Relaxed structures: Sc7Ge2Te2

One point defect at a time was put into Sc7Ge2Te2: Te-on-Ge antisite; Te vacancy (7-fold site); Ge interstitial. The perfect cell has 33 atoms. Its lattice was held, and the atoms relaxed.

A neutral Te-on-Ge antisite in Sc7Ge2Te2 (Imm2), 33-atom cell, relaxed in r2SCAN:
33
Lattice="0 0 8.8712 -6.0033 -6.9368 -4.4356 6.0033 -6.9368 -4.4356" pbc="T T T"
Sc -0.134 -9.481 -5.517
Te 2.001 -10.148 -3.786
Ge -2.016 -10.201 -3.729
Sc -0.077 -12.126 -3.583
Sc -4.002 -4.817 -2.175
Sc 0.007 -4.847 -2.173
Sc 3.995 -4.847 -2.173
Sc -4.002 -9.053 -2.137
Sc -0.095 -9.015 -2.072
Sc 4.097 -9.015 -2.072
Te 2.001 -6.957 -1.446
Te -5.971 -6.919 -1.438
Te -2.033 -6.919 -1.438
Sc -1.867 -2.544 -1.081
Sc -1.998 -11.327 -1.025
Sc 2.001 -11.332 -1
Sc 2.001 -2.552 -1.028
Ge -0.006 -10.603 0.673
Ge 0.015 -3.264 0.707
Sc -2.028 -8.738 0.849
Sc 2.001 -8.738 0.855
Sc -1.924 -5.189 0.853
Sc 2.001 -5.161 0.857
Te -4.002 -6.92 2.114
Te 0.009 -6.942 2.14
Te 3.993 -6.942 2.14
Sc -0.003 -4.39 3.411
Sc -5.979 -6.93 4.439
Sc -2.026 -6.93 4.439
Sc 2.001 -6.899 4.432
Ge -1.995 -3.666 5.108
Ge 2.001 -3.702 5.109
Sc 0.027 -1.801 5.285

A neutral Te-on-Ge antisite in Sc7Ge2Te2 (Imm2), 33-atom cell, relaxed in PBEsol:
33
Lattice="0 0 8.7413 -5.9596 -6.8512 -4.3707 5.9596 -6.8512 -4.3707" pbc="T T T"
Sc -0.141 -9.368 -5.446
Ge -2.003 -10.052 -3.669
Te 1.987 -9.995 -3.739
Sc -0.068 -11.969 -3.529
Sc -3.973 -8.932 -2.084
Sc -3.973 -4.761 -2.113
Sc 0.007 -4.801 -2.12
Sc 3.966 -4.801 -2.12
Sc -0.085 -8.892 -2.031
Sc 4.058 -8.892 -2.031
Te 1.987 -6.872 -1.434
Te -5.924 -6.834 -1.423
Te -2.022 -6.834 -1.423
Sc -1.845 -2.517 -1.075
Sc -1.98 -11.183 -1.019
Sc 1.987 -11.189 -0.995
Sc 1.987 -2.523 -1.023
Ge -0.005 -10.497 0.667
Ge 0.017 -3.201 0.702
Sc -2.012 -8.632 0.839
Sc 1.987 -8.633 0.845
Sc -1.918 -5.118 0.842
Sc 1.987 -5.095 0.843
Te 0.01 -6.855 2.101
Te 3.963 -6.855 2.101
Te -3.973 -6.834 2.074
Sc -0.007 -4.332 3.352
Sc -5.938 -6.846 4.363
Sc -2.008 -6.846 4.363
Sc 1.987 -6.824 4.353
Ge 1.987 -3.679 5.035
Ge -1.982 -3.646 5.038
Sc 0.026 -1.781 5.21

A neutral Te vacancy (7-fold site) in Sc7Ge2Te2 (Imm2), 33-atom cell, relaxed in r2SCAN:
{"group": "Imm2", "cell": {"a": 12.007, "b": 13.874, "c": 8.871}, "sites": [["Ge", "4d", 0, 0.2359, 0.9315], ["Ge", "8e", 0.1683, 0.2692, 0.4159], ["Sc", "2a", 0, 0, 0.001], ["Sc", "4c", 0.1704, 0.5, 0.4992], ["Sc", "4d", 0, 0.1303, 0.4114], ["Sc", "4d", 0, 0.3127, 0.6146], ["Sc", "4d", 0, 0.3521, 0.2421], ["Sc", "8e", 0.1547, 0.1448, 0.7455], ["Sc", "8e", 0.1664, 0.3696, 0.9003], ["Sc", "8e", 0.1699, 0.1846, 0.1176], ["Te", "2b", 0, 0.5, 0.7565], ["Te", "4c", 0.1634, 0, 0.2639], ["Te", "4c", 0.172, 0.5, 0.1574]]}

A neutral Te vacancy (7-fold site) in Sc7Ge2Te2 (Imm2), 33-atom cell, relaxed in PBEsol:
{"group": "Imm2", "cell": {"a": 11.919, "b": 13.702, "c": 8.741}, "sites": [["Ge", "4d", 0, 0.2338, 0.9285], ["Ge", "8e", 0.168, 0.27, 0.4162], ["Sc", "2a", 0, 0, 0.0004], ["Sc", "4c", 0.1705, 0.5, 0.5004], ["Sc", "4d", 0, 0.1292, 0.4129], ["Sc", "4d", 0, 0.3129, 0.6154], ["Sc", "4d", 0, 0.3522, 0.2399], ["Sc", "8e", 0.156, 0.1434, 0.7433], ["Sc", "8e", 0.1664, 0.3694, 0.901], ["Sc", "8e", 0.1692, 0.1846, 0.1182], ["Te", "2b", 0, 0.5, 0.7579], ["Te", "4c", 0.1635, 0, 0.2646], ["Te", "4c", 0.1699, 0.5, 0.1594]]}

A neutral Ge interstitial in Sc7Ge2Te2 (Imm2), 33-atom cell, relaxed in r2SCAN:
{"group": "Imm2", "cell": {"a": 12.007, "b": 13.874, "c": 8.871}, "sites": [["Ge", "2a", 0, 0, 0.1181], ["Ge", "4d", 0, 0.2588, 0.5774], ["Ge", "8e", 0.1704, 0.2342, 0.0868], ["Sc", "2b", 0, 0.5, 0.6552], ["Sc", "4c", 0.2129, 0, 0.1495], ["Sc", "4d", 0, 0.1478, 0.906], ["Sc", "4d", 0, 0.1708, 0.2687], ["Sc", "4d", 0, 0.3645, 0.0679], ["Sc", "8e", 0.1588, 0.314, 0.7767], ["Sc", "8e", 0.162, 0.3437, 0.4001], ["Sc", "8e", 0.1712, 0.1267, 0.5633], ["Te", "2a", 0, 0, 0.4564], ["Te", "2b", 0, 0.5, 0.3195], ["Te", "4c", 0.1593, 0.5, 0.9243], ["Te", "4c", 0.1769, 0, 0.8199]]}

A neutral Ge interstitial in Sc7Ge2Te2 (Imm2), 33-atom cell, relaxed in PBEsol:
{"group": "Imm2", "cell": {"a": 11.919, "b": 13.702, "c": 8.741}, "sites": [["Ge", "2a", 0, 0, 0.1167], ["Ge", "4d", 0, 0.2602, 0.5765], ["Ge", "8e", 0.1707, 0.2322, 0.0866], ["Sc", "2b", 0, 0.5, 0.6571], ["Sc", "4c", 0.2129, 0, 0.1516], ["Sc", "4d", 0, 0.1473, 0.9031], ["Sc", "4d", 0, 0.1717, 0.2692], ["Sc", "4d", 0, 0.3641, 0.0691], ["Sc", "8e", 0.1586, 0.314, 0.7781], ["Sc", "8e", 0.1625, 0.3448, 0.3977], ["Sc", "8e", 0.1712, 0.1271, 0.5627], ["Te", "2a", 0, 0, 0.4554], ["Te", "2b", 0, 0.5, 0.3209], ["Te", "4c", 0.1583, 0.5, 0.9272], ["Te", "4c", 0.1762, 0, 0.8203]]}
